Computed properties of CuInSe2 (R-3m)

CuInSe2 was derived from CuInO2 (R-3m) by replacing O by Se.

The geometry is from PBEsol (VASP, 520 eV cutoff) under symmetry constraints. Values from the machine-learned potential PET-OMAD-S follow a separate relaxation.

Computing times, on virtual CPUs of a shared server
Method | k-points | Work | Runs | Total CPU time
PBEsol (VASP) | 10×10×10 | 3 cells of 4 atoms, relaxed, some with phonons, elastic constants and thermal expansion | 189 | 43 h
PET-OMAD-S | n/a | 3 cells of 4 atoms, relaxed, with phonons and elastic constants | 65 | 0.4 min
This crystal was computed as one of a series. A total includes any relaxation, mostly from another method's geometry, and further runs for band edges, spin states, other properties or references, whose cells and meshes can differ.

Band gap (eV): PBEsol gives 0.11
Formation energy (eV/atom): PBEsol gives −0.223
Volume per atom (Å³): PBEsol gives 26.09, PET-OMAD-S gives 25.99
Highest phonon at Γ (cm⁻¹): PBEsol gives 323, PET-OMAD-S gives 322

A sample of this composition has been made, with a cell that fits I-42d (quoted by Mobarak et al., 2020).

At 0 K, PBEsol finds almost no stiffness against one strain, though local-orbital PBE in the program CP2K finds no imaginary vibration at the zone centre.

The crystal is trigonal (R-3m). Its primitive cell in extended XYZ format, in Å:
4
Lattice="4.049 0 0 -2.0245 -3.5066 0 0 2.3377 -7.3513" pbc="T T T"
Se 0 0 -2.232
Se 2.025 -1.169 -5.12
Cu 0 0 0
In 2.025 1.169 -3.676